Relaxed structures: La4In5S13

In La4In5S13, every S atom was replaced by O, Se or Te. Each began in the structure of La4In5S13, and the atoms and the lattice relaxed within its symmetry.

La4In5S13 (Pbam), relaxed in r2SCAN (our DFT code):
{"group": "Pbam", "cell": {"a": 11.911, "b": 21.764, "c": 4.034}, "sites": [["In", "2a", 0, 0, 0], ["In", "4h", 0.148, 0.8291, 0.5], ["In", "4h", 0.1546, 0.5067, 0.5], ["La", "4g", 0.0228, 0.3317, 0], ["La", "4g", 0.1675, 0.1546, 0], ["S", "2c", 0, 0.5, 0], ["S", "4g", 0.1755, 0.764, 0], ["S", "4g", 0.2038, 0.0189, 0], ["S", "4h", 0.0002, 0.9115, 0.5], ["S", "4h", 0.0731, 0.2368, 0.5], ["S", "4h", 0.1516, 0.6314, 0.5], ["S", "4h", 0.1676, 0.3873, 0.5]]}

La4In5S13 (Pbam), relaxed in PBEsol (our DFT code):
{"group": "Pbam", "cell": {"a": 11.8, "b": 21.477, "c": 3.997}, "sites": [["In", "2a", 0, 0, 0], ["In", "4h", 0.1481, 0.8283, 0.5], ["In", "4h", 0.155, 0.5072, 0.5], ["La", "4g", 0.0206, 0.3327, 0], ["La", "4g", 0.1655, 0.1556, 0], ["S", "2c", 0, 0.5, 0], ["S", "4g", 0.1749, 0.7617, 0], ["S", "4g", 0.2044, 0.0199, 0], ["S", "4h", 0.0023, 0.0892, 0.5], ["S", "4h", 0.0731, 0.2382, 0.5], ["S", "4h", 0.1533, 0.6323, 0.5], ["S", "4h", 0.1665, 0.3872, 0.5]]}

La4In5S13 (Pbam), relaxed in r2SCAN+D4 (our DFT code):
{"group": "Pbam", "cell": {"a": 11.867, "b": 21.67, "c": 4.021}, "sites": [["In", "2a", 0, 0, 0], ["In", "4h", 0.1474, 0.8287, 0.5], ["In", "4h", 0.1547, 0.5067, 0.5], ["La", "4g", 0.0226, 0.332, 0], ["La", "4g", 0.1671, 0.1543, 0], ["S", "2c", 0, 0.5, 0], ["S", "4g", 0.1766, 0.7636, 0], ["S", "4g", 0.2041, 0.0185, 0], ["S", "4h", 0.0001, 0.9118, 0.5], ["S", "4h", 0.0721, 0.2367, 0.5], ["S", "4h", 0.1518, 0.6312, 0.5], ["S", "4h", 0.168, 0.3873, 0.5]]}

La4In5S13 (Pbam), relaxed in LDA (CP2K):
{"group": "Pbam", "cell": {"a": 11.733, "b": 21.332, "c": 3.978}, "sites": [["In", "2a", 0, 0, 0], ["In", "4h", 0.1459, 0.8274, 0.5], ["In", "4h", 0.1556, 0.5063, 0.5], ["La", "4g", 0.0201, 0.3332, 0], ["La", "4g", 0.1652, 0.1549, 0], ["S", "2c", 0, 0.5, 0], ["S", "4g", 0.177, 0.761, 0], ["S", "4g", 0.2049, 0.0189, 0], ["S", "4h", 0.0028, 0.0887, 0.5], ["S", "4h", 0.0702, 0.2378, 0.5], ["S", "4h", 0.1533, 0.6309, 0.5], ["S", "4h", 0.1681, 0.3869, 0.5]]}

La4In5O13 (Pbam), relaxed in PBEsol (our DFT code):
{"group": "Pbam", "cell": {"a": 9.928, "b": 18.03, "c": 3.447}, "sites": [["In", "2a", 0, 0, 0], ["In", "4h", 0.142, 0.827, 0.5], ["In", "4h", 0.1599, 0.5056, 0.5], ["La", "4g", 0.027, 0.3362, 0], ["La", "4g", 0.1705, 0.1558, 0], ["O", "2c", 0, 0.5, 0], ["O", "4g", 0.1898, 0.7659, 0], ["O", "4g", 0.2098, 0.02, 0], ["O", "4h", 0.0028, 0.0848, 0.5], ["O", "4h", 0.0611, 0.2359, 0.5], ["O", "4h", 0.1506, 0.6302, 0.5], ["O", "4h", 0.1688, 0.3867, 0.5]]}

La4In5O13 (Pbam), relaxed in r2SCAN+D4 (our DFT code):
{"group": "Pbam", "cell": {"a": 9.957, "b": 18.068, "c": 3.449}, "sites": [["In", "2a", 0, 0, 0], ["In", "4h", 0.1421, 0.8275, 0.5], ["In", "4h", 0.1606, 0.5054, 0.5], ["La", "4g", 0.0273, 0.3365, 0], ["La", "4g", 0.1708, 0.1556, 0], ["O", "2c", 0, 0.5, 0], ["O", "4g", 0.1917, 0.7672, 0], ["O", "4g", 0.2096, 0.0195, 0], ["O", "4h", 0.0006, 0.084, 0.5], ["O", "4h", 0.0585, 0.2356, 0.5], ["O", "4h", 0.15, 0.6289, 0.5], ["O", "4h", 0.1702, 0.3875, 0.5]]}

La4In5Se13 (Pbam), relaxed in PBEsol (our DFT code):
{"group": "Pbam", "cell": {"a": 12.453, "b": 22.44, "c": 4.143}, "sites": [["In", "2a", 0, 0, 0], ["In", "4h", 0.1527, 0.8306, 0.5], ["In", "4h", 0.1548, 0.5094, 0.5], ["La", "4g", 0.0206, 0.3334, 0], ["La", "4g", 0.1657, 0.1582, 0], ["Se", "2c", 0, 0.5, 0], ["Se", "4g", 0.1659, 0.7606, 0], ["Se", "4g", 0.204, 0.0225, 0], ["Se", "4h", 0.005, 0.0917, 0.5], ["Se", "4h", 0.0823, 0.2416, 0.5], ["Se", "4h", 0.1529, 0.6342, 0.5], ["Se", "4h", 0.1645, 0.3893, 0.5]]}

La4In5Se13 (Pbam), relaxed in r2SCAN+D4 (our DFT code):
{"group": "Pbam", "cell": {"a": 12.532, "b": 22.652, "c": 4.166}, "sites": [["In", "2a", 0, 0, 0], ["In", "4h", 0.1536, 0.832, 0.5], ["In", "4h", 0.154, 0.5091, 0.5], ["La", "4g", 0.0224, 0.3317, 0], ["La", "4g", 0.1678, 0.1567, 0], ["Se", "2c", 0, 0.5, 0], ["Se", "4g", 0.1662, 0.7634, 0], ["Se", "4g", 0.2036, 0.0205, 0], ["Se", "4h", 0.0018, 0.0904, 0.5], ["Se", "4h", 0.0834, 0.2397, 0.5], ["Se", "4h", 0.1509, 0.6331, 0.5], ["Se", "4h", 0.1648, 0.3894, 0.5]]}

La4In5Te13 (Pbam), unstable to distortion according to a learned potential, relaxed in PBEsol (our DFT code):
{"group": "Pbam", "cell": {"a": 13.516, "b": 24.069, "c": 4.381}, "sites": [["In", "2a", 0, 0, 0], ["In", "4h", 0.1545, 0.8312, 0.5], ["In", "4h", 0.1553, 0.5095, 0.5], ["La", "4g", 0.0175, 0.3351, 0], ["La", "4g", 0.1652, 0.1604, 0], ["Te", "2c", 0, 0.5, 0], ["Te", "4g", 0.1613, 0.7578, 0], ["Te", "4g", 0.2035, 0.0252, 0], ["Te", "4h", 0.0089, 0.0953, 0.5], ["Te", "4h", 0.0871, 0.2455, 0.5], ["Te", "4h", 0.1547, 0.6343, 0.5], ["Te", "4h", 0.1636, 0.3898, 0.5]]}

La4In5Te13 (Pbam), unstable to distortion according to a learned potential, relaxed in r2SCAN+D4 (our DFT code):
{"group": "Pbam", "cell": {"a": 13.625, "b": 24.361, "c": 4.419}, "sites": [["In", "2a", 0, 0, 0], ["In", "4h", 0.1543, 0.5092, 0.5], ["In", "4h", 0.1558, 0.8327, 0.5], ["La", "4g", 0.0199, 0.3325, 0], ["La", "4g", 0.1682, 0.1584, 0], ["Te", "2c", 0, 0.5, 0], ["Te", "4g", 0.1612, 0.761, 0], ["Te", "4g", 0.2036, 0.0225, 0], ["Te", "4h", 0.0051, 0.0937, 0.5], ["Te", "4h", 0.0888, 0.2428, 0.5], ["Te", "4h", 0.1513, 0.633, 0.5], ["Te", "4h", 0.1638, 0.3899, 0.5]]}

La4In5Te13 (Pbam), unstable to distortion according to a learned potential, relaxed in LDA (CP2K):
{"group": "Pbam", "cell": {"a": 13.487, "b": 23.94, "c": 4.36}, "sites": [["In", "2a", 0, 0, 0], ["In", "4h", 0.1535, 0.8308, 0.5], ["In", "4h", 0.1556, 0.5087, 0.5], ["La", "4g", 0.0181, 0.3352, 0], ["La", "4g", 0.1662, 0.1594, 0], ["Te", "2c", 0, 0.5, 0], ["Te", "4g", 0.1613, 0.7576, 0], ["Te", "4g", 0.2038, 0.0239, 0], ["Te", "4h", 0.0089, 0.095, 0.5], ["Te", "4h", 0.0868, 0.2448, 0.5], ["Te", "4h", 0.1537, 0.633, 0.5], ["Te", "4h", 0.1645, 0.3894, 0.5]]}

La4In5Se13 (Pbam), held on the lattice of La4In5S13, relaxed in r2SCAN (our DFT code):
{"group": "Pbam", "cell": {"a": 11.918, "b": 21.761, "c": 4.032}, "sites": [["In", "2a", 0, 0, 0], ["In", "4h", 0.146, 0.8271, 0.5], ["In", "4h", 0.1522, 0.5088, 0.5], ["La", "4g", 0.0215, 0.3332, 0], ["La", "4g", 0.1611, 0.1521, 0], ["Se", "2c", 0, 0.5, 0], ["Se", "4g", 0.1831, 0.7595, 0], ["Se", "4g", 0.2065, 0.015, 0], ["Se", "4h", 0.0007, 0.0869, 0.5], ["Se", "4h", 0.0693, 0.2371, 0.5], ["Se", "4h", 0.1542, 0.6324, 0.5], ["Se", "4h", 0.1686, 0.3887, 0.5]]}

La4In5Se13 (Pbam), held on the lattice of La4In5S13, relaxed in PBEsol (our DFT code):
{"group": "Pbam", "cell": {"a": 11.8, "b": 21.477, "c": 3.997}, "sites": [["In", "2a", 0, 0, 0], ["In", "4h", 0.1488, 0.8279, 0.5], ["In", "4h", 0.152, 0.5119, 0.5], ["La", "4g", 0.0204, 0.3351, 0], ["La", "4g", 0.1575, 0.1543, 0], ["Se", "2c", 0, 0.5, 0], ["Se", "4g", 0.1792, 0.7581, 0], ["Se", "4g", 0.207, 0.017, 0], ["Se", "4h", 0.0029, 0.0877, 0.5], ["Se", "4h", 0.0717, 0.24, 0.5], ["Se", "4h", 0.1573, 0.6359, 0.5], ["Se", "4h", 0.1668, 0.3908, 0.5]]}

La4In5Se13 (Pbam), held on the lattice of La4In5S13, relaxed in r2SCAN+D4 (our DFT code):
{"group": "Pbam", "cell": {"a": 11.867, "b": 21.669, "c": 4.021}, "sites": [["In", "2a", 0, 0, 0], ["In", "4h", 0.1459, 0.827, 0.5], ["In", "4h", 0.152, 0.509, 0.5], ["La", "4g", 0.0215, 0.3333, 0], ["La", "4g", 0.1605, 0.1518, 0], ["Se", "2c", 0, 0.5, 0], ["Se", "4g", 0.1842, 0.7594, 0], ["Se", "4g", 0.2068, 0.0145, 0], ["Se", "4h", 0.0005, 0.0867, 0.5], ["Se", "4h", 0.0689, 0.2371, 0.5], ["Se", "4h", 0.1545, 0.6326, 0.5], ["Se", "4h", 0.1686, 0.3888, 0.5]]}
